Relaxed structures: Mn7Fe

In Mn7Fe, one Mn atom in 28 (next to 12 Mn) was replaced by V or Co. All runs used one cell of 32 atoms, in which the atoms and the lattice relaxed.

V substituting for Mn (next to 12 Mn) in Mn7Fe (Fm-3m), 1 in 28, spin-polarized, relaxed in PBEsol:
{"group": "Pm-3m", "cell": {"a": 6.935}, "sites": [["Fe", "1b", 0.5, 0.5, 0.5], ["Fe", "3d", 0, 0, 0.5], ["Mn", "3c", 0, 0.5, 0.5], ["Mn", "12i", 0, 0.2555, 0.2555], ["Mn", "12j", 0.2513, 0.2513, 0.5], ["V", "1a", 0, 0, 0]]}

Co substituting for Mn (next to 12 Mn) in Mn7Fe (Fm-3m), 1 in 28, spin-polarized, relaxed in PBEsol:
{"group": "Pm-3m", "cell": {"a": 6.91}, "sites": [["Co", "1a", 0, 0, 0], ["Fe", "1b", 0.5, 0.5, 0.5], ["Fe", "3d", 0, 0, 0.5], ["Mn", "3c", 0, 0.5, 0.5], ["Mn", "12i", 0, 0.2493, 0.2493], ["Mn", "12j", 0.2495, 0.2495, 0.5]]}
